Relaxed structures: Ca2Ti2SnSiO10

Biaxial strain was applied to Ca2Ti2SnSiO10 in the (010) plane. Positive strain is tensile. Indices refer to the conventional cell of the ordered crystal (C2). The atoms and the rest of the lattice relaxed, so that the only stress is the imposed one.

Ca2Ti2SnSiO10 (C2), relaxed in r2SCAN+D3(BJ):
{"group": "C2", "cell": {"a": 6.702, "b": 8.887, "c": 7.204, "beta": 114.16}, "sites": [["Ca", "2a", 0, 0.6753, 0], ["Ca", "2b", 0, 0.3251, 0.5], ["O", "2a", 0, 0.933, 0], ["O", "2b", 0, 0.0601, 0.5], ["O", "4c", 0.0909, 0.2136, 0.8645], ["O", "4c", 0.121, 0.7969, 0.3379], ["O", "4c", 0.1894, 0.4324, 0.1546], ["O", "4c", 0.1934, 0.5483, 0.6883], ["Si", "2a", 0, 0.3212, 0], ["Sn", "2b", 0, 0.6925, 0.5], ["Ti", "4c", 0.0023, 0.0052, 0.2417]]}

Ca2Ti2SnSiO10 (C2), +0.75% biaxial strain in the (010) plane, relaxed in HSE06:
{"group": "C2", "cell": {"a": 6.837, "b": 8.849, "c": 7.299, "beta": 114.69}, "sites": [["Ca", "2a", 0, 0.6787, 0], ["Ca", "2b", 0, 0.321, 0.5], ["O", "2a", 0, 0.9382, 0], ["O", "2b", 0, 0.0558, 0.5], ["O", "4c", 0.0818, 0.2154, 0.86], ["O", "4c", 0.1134, 0.7941, 0.3343], ["O", "4c", 0.1913, 0.4352, 0.1467], ["O", "4c", 0.198, 0.5458, 0.6755], ["Si", "2a", 0, 0.3232, 0], ["Sn", "2b", 0, 0.6921, 0.5], ["Ti", "4c", 0.0027, 0.0049, 0.242]]}

Ca2Ti2SnSiO10 (C2), +0.75% biaxial strain in the (010) plane, relaxed in PBEsol:
{"group": "C2", "cell": {"a": 6.791, "b": 8.833, "c": 7.286, "beta": 114.5}, "sites": [["Ca", "2a", 0, 0.6778, 0], ["Ca", "2b", 0, 0.3224, 0.5], ["O", "2a", 0, 0.9359, 0], ["O", "2b", 0, 0.0561, 0.5], ["O", "4c", 0.0856, 0.2151, 0.8606], ["O", "4c", 0.1189, 0.794, 0.3342], ["O", "4c", 0.1915, 0.4355, 0.15], ["O", "4c", 0.1954, 0.5458, 0.6824], ["Si", "2a", 0, 0.3228, 0], ["Sn", "2b", 0, 0.6935, 0.5], ["Ti", "4c", 0.0026, 0.0054, 0.2419]]}

Ca2Ti2SnSiO10 (C2), +0.75% biaxial strain in the (010) plane, relaxed in r2SCAN:
{"group": "C2", "cell": {"a": 6.799, "b": 8.864, "c": 7.292, "beta": 114.38}, "sites": [["Ca", "2a", 0, 0.677, 0], ["Ca", "2b", 0, 0.3229, 0.5], ["O", "2a", 0, 0.9359, 0], ["O", "2b", 0, 0.057, 0.5], ["O", "4c", 0.0861, 0.2149, 0.8623], ["O", "4c", 0.1178, 0.7947, 0.3355], ["O", "4c", 0.1903, 0.4339, 0.1498], ["O", "4c", 0.1958, 0.5472, 0.6814], ["Si", "2a", 0, 0.3223, 0], ["Sn", "2b", 0, 0.6931, 0.5], ["Ti", "4c", 0.0026, 0.0052, 0.2418]]}

Ca2Ti2SnSiO10 (C2), +0.75% biaxial strain in the (010) plane, relaxed in r2SCAN+D3(BJ):
{"group": "C2", "cell": {"a": 6.753, "b": 8.842, "c": 7.258, "beta": 114.16}, "sites": [["Ca", "2a", 0, 0.6758, 0], ["Ca", "2b", 0, 0.3239, 0.5], ["O", "2a", 0, 0.9346, 0], ["O", "2b", 0, 0.0579, 0.5], ["O", "4c", 0.0884, 0.2144, 0.8632], ["O", "4c", 0.1198, 0.7953, 0.3362], ["O", "4c", 0.1898, 0.4334, 0.152], ["O", "4c", 0.1946, 0.548, 0.6849], ["Si", "2a", 0, 0.3219, 0], ["Sn", "2b", 0, 0.6931, 0.5], ["Ti", "4c", 0.0026, 0.0052, 0.2417]]}

Ca2Ti2SnSiO10 (C2), +1.5% biaxial strain in the (010) plane, relaxed in HSE06:
{"group": "C2", "cell": {"a": 6.888, "b": 8.805, "c": 7.353, "beta": 114.69}, "sites": [["Ca", "2a", 0, 0.6791, 0], ["Ca", "2b", 0, 0.3197, 0.5], ["O", "2a", 0, 0.9399, 0], ["O", "2b", 0, 0.0538, 0.5], ["O", "4c", 0.0782, 0.2165, 0.8581], ["O", "4c", 0.1108, 0.7925, 0.3321], ["O", "4c", 0.1915, 0.4368, 0.1435], ["O", "4c", 0.1989, 0.5449, 0.6718], ["Si", "2a", 0, 0.3242, 0], ["Sn", "2b", 0, 0.6922, 0.5], ["Ti", "4c", 0.0031, 0.0049, 0.2419]]}

Ca2Ti2SnSiO10 (C2), +1.5% biaxial strain in the (010) plane, relaxed in PBEsol:
{"group": "C2", "cell": {"a": 6.841, "b": 8.789, "c": 7.341, "beta": 114.5}, "sites": [["Ca", "2a", 0, 0.6783, 0], ["Ca", "2b", 0, 0.3211, 0.5], ["O", "2a", 0, 0.9376, 0], ["O", "2b", 0, 0.0539, 0.5], ["O", "4c", 0.0823, 0.2161, 0.8588], ["O", "4c", 0.117, 0.7924, 0.3323], ["O", "4c", 0.1919, 0.4368, 0.147], ["O", "4c", 0.1965, 0.5452, 0.6787], ["Si", "2a", 0, 0.3238, 0], ["Sn", "2b", 0, 0.6939, 0.5], ["Ti", "4c", 0.0029, 0.0054, 0.2419]]}

Ca2Ti2SnSiO10 (C2), +1.5% biaxial strain in the (010) plane, relaxed in r2SCAN:
{"group": "C2", "cell": {"a": 6.85, "b": 8.82, "c": 7.347, "beta": 114.38}, "sites": [["Ca", "2a", 0, 0.6774, 0], ["Ca", "2b", 0, 0.3216, 0.5], ["O", "2a", 0, 0.9375, 0], ["O", "2b", 0, 0.0548, 0.5], ["O", "4c", 0.0831, 0.2158, 0.8607], ["O", "4c", 0.116, 0.7931, 0.3337], ["O", "4c", 0.1907, 0.4351, 0.1469], ["O", "4c", 0.1969, 0.5467, 0.6778], ["Si", "2a", 0, 0.3232, 0], ["Sn", "2b", 0, 0.6935, 0.5], ["Ti", "4c", 0.003, 0.0052, 0.2417]]}

Ca2Ti2SnSiO10 (C2), +1.5% biaxial strain in the (010) plane, relaxed in r2SCAN+D3(BJ):
{"group": "C2", "cell": {"a": 6.803, "b": 8.798, "c": 7.312, "beta": 114.16}, "sites": [["Ca", "2a", 0, 0.6763, 0], ["Ca", "2b", 0, 0.3226, 0.5], ["O", "2a", 0, 0.9362, 0], ["O", "2b", 0, 0.0556, 0.5], ["O", "4c", 0.0856, 0.2154, 0.8617], ["O", "4c", 0.1182, 0.7937, 0.3345], ["O", "4c", 0.1902, 0.4345, 0.1491], ["O", "4c", 0.1958, 0.5476, 0.6814], ["Si", "2a", 0, 0.3228, 0], ["Sn", "2b", 0, 0.6938, 0.5], ["Ti", "4c", 0.003, 0.0052, 0.2416]]}

Ca2Ti2SnSiO10 (C2), +2.25% biaxial strain in the (010) plane, relaxed in HSE06:
{"group": "C2", "cell": {"a": 6.939, "b": 8.762, "c": 7.407, "beta": 114.69}, "sites": [["Ca", "2a", 0, 0.6795, 0], ["Ca", "2b", 0, 0.3184, 0.5], ["O", "2a", 0, 0.9416, 0], ["O", "2b", 0, 0.0518, 0.5], ["O", "4c", 0.0745, 0.2177, 0.8561], ["O", "4c", 0.1078, 0.7908, 0.3299], ["O", "4c", 0.1918, 0.4383, 0.1403], ["O", "4c", 0.1999, 0.5439, 0.6681], ["Si", "2a", 0, 0.3254, 0], ["Sn", "2b", 0, 0.6922, 0.5], ["Ti", "4c", 0.0034, 0.0049, 0.2418]]}

Ca2Ti2SnSiO10 (C2), +2.25% biaxial strain in the (010) plane, relaxed in PBEsol:
{"group": "C2", "cell": {"a": 6.892, "b": 8.744, "c": 7.395, "beta": 114.5}, "sites": [["Ca", "2a", 0, 0.6787, 0], ["Ca", "2b", 0, 0.3198, 0.5], ["O", "2a", 0, 0.9393, 0], ["O", "2b", 0, 0.0516, 0.5], ["O", "4c", 0.0788, 0.2172, 0.8569], ["O", "4c", 0.1147, 0.7907, 0.3303], ["O", "4c", 0.1923, 0.4382, 0.1438], ["O", "4c", 0.1975, 0.5444, 0.6748], ["Si", "2a", 0, 0.3248, 0], ["Sn", "2b", 0, 0.6943, 0.5], ["Ti", "4c", 0.0033, 0.0053, 0.2419]]}

Ca2Ti2SnSiO10 (C2), +2.25% biaxial strain in the (010) plane, relaxed in r2SCAN:
{"group": "C2", "cell": {"a": 6.901, "b": 8.776, "c": 7.401, "beta": 114.38}, "sites": [["Ca", "2a", 0, 0.6778, 0], ["Ca", "2b", 0, 0.3203, 0.5], ["O", "2a", 0, 0.9391, 0], ["O", "2b", 0, 0.0527, 0.5], ["O", "4c", 0.0798, 0.2168, 0.859], ["O", "4c", 0.1138, 0.7914, 0.3317], ["O", "4c", 0.191, 0.4364, 0.1439], ["O", "4c", 0.1979, 0.5461, 0.6742], ["Si", "2a", 0, 0.3242, 0], ["Sn", "2b", 0, 0.694, 0.5], ["Ti", "4c", 0.0034, 0.0052, 0.2416]]}

Ca2Ti2SnSiO10 (C2), +2.25% biaxial strain in the (010) plane, relaxed in r2SCAN+D3(BJ):
{"group": "C2", "cell": {"a": 6.853, "b": 8.754, "c": 7.366, "beta": 114.16}, "sites": [["Ca", "2a", 0, 0.6768, 0], ["Ca", "2b", 0, 0.3214, 0.5], ["O", "2a", 0, 0.9378, 0], ["O", "2b", 0, 0.0533, 0.5], ["O", "4c", 0.0826, 0.2163, 0.8601], ["O", "4c", 0.1164, 0.7921, 0.3327], ["O", "4c", 0.1906, 0.4357, 0.1462], ["O", "4c", 0.1968, 0.5472, 0.6778], ["Si", "2a", 0, 0.3236, 0], ["Sn", "2b", 0, 0.6944, 0.5], ["Ti", "4c", 0.0035, 0.0051, 0.2416]]}

Ca2Ti2SnSiO10 (C2), +2.25% biaxial strain in the (010) plane, other dimensions held, relaxed in HSE06:
{"group": "C2", "cell": {"a": 6.939, "b": 8.893, "c": 7.407, "beta": 114.69}, "sites": [["Ca", "2a", 0, 0.6815, 0], ["Ca", "2b", 0, 0.318, 0.5], ["O", "2a", 0, 0.9423, 0], ["O", "2b", 0, 0.0543, 0.5], ["O", "4c", 0.074, 0.2171, 0.8566], ["O", "4c", 0.1049, 0.7922, 0.3305], ["O", "4c", 0.1913, 0.4378, 0.1397], ["O", "4c", 0.2002, 0.5424, 0.6662], ["Si", "2a", 0, 0.3252, 0], ["Sn", "2b", 0, 0.6895, 0.5], ["Ti", "4c", 0.0022, 0.0049, 0.242]]}

Ca2Ti2SnSiO10 (C2), +2.25% biaxial strain in the (010) plane, other dimensions held, relaxed in PBEsol:
{"group": "C2", "cell": {"a": 6.892, "b": 8.878, "c": 7.395, "beta": 114.5}, "sites": [["Ca", "2a", 0, 0.6809, 0], ["Ca", "2b", 0, 0.3194, 0.5], ["O", "2a", 0, 0.94, 0], ["O", "2b", 0, 0.0543, 0.5], ["O", "4c", 0.0781, 0.2166, 0.8574], ["O", "4c", 0.1115, 0.7922, 0.3308], ["O", "4c", 0.1918, 0.4378, 0.1431], ["O", "4c", 0.1978, 0.5426, 0.6729], ["Si", "2a", 0, 0.3247, 0], ["Sn", "2b", 0, 0.6913, 0.5], ["Ti", "4c", 0.0019, 0.0054, 0.2419]]}

Ca2Ti2SnSiO10 (C2), +2.25% biaxial strain in the (010) plane, other dimensions held, relaxed in r2SCAN:
{"group": "C2", "cell": {"a": 6.901, "b": 8.908, "c": 7.401, "beta": 114.38}, "sites": [["Ca", "2a", 0, 0.6798, 0], ["Ca", "2b", 0, 0.32, 0.5], ["O", "2a", 0, 0.9398, 0], ["O", "2b", 0, 0.0552, 0.5], ["O", "4c", 0.0792, 0.2163, 0.8595], ["O", "4c", 0.1109, 0.7929, 0.3324], ["O", "4c", 0.1905, 0.436, 0.1432], ["O", "4c", 0.1982, 0.5445, 0.6724], ["Si", "2a", 0, 0.3241, 0], ["Sn", "2b", 0, 0.6912, 0.5], ["Ti", "4c", 0.0022, 0.0052, 0.2418]]}

Ca2Ti2SnSiO10 (C2), +2.25% biaxial strain in the (010) plane, other dimensions held, relaxed in r2SCAN+D3(BJ):
{"group": "C2", "cell": {"a": 6.853, "b": 8.887, "c": 7.366, "beta": 114.16}, "sites": [["Ca", "2a", 0, 0.6787, 0], ["Ca", "2b", 0, 0.321, 0.5], ["O", "2a", 0, 0.9385, 0], ["O", "2b", 0, 0.0557, 0.5], ["O", "4c", 0.082, 0.2157, 0.8606], ["O", "4c", 0.1135, 0.7936, 0.3334], ["O", "4c", 0.1901, 0.4353, 0.1455], ["O", "4c", 0.1971, 0.5456, 0.676], ["Si", "2a", 0, 0.3235, 0], ["Sn", "2b", 0, 0.6917, 0.5], ["Ti", "4c", 0.0023, 0.0052, 0.2417]]}
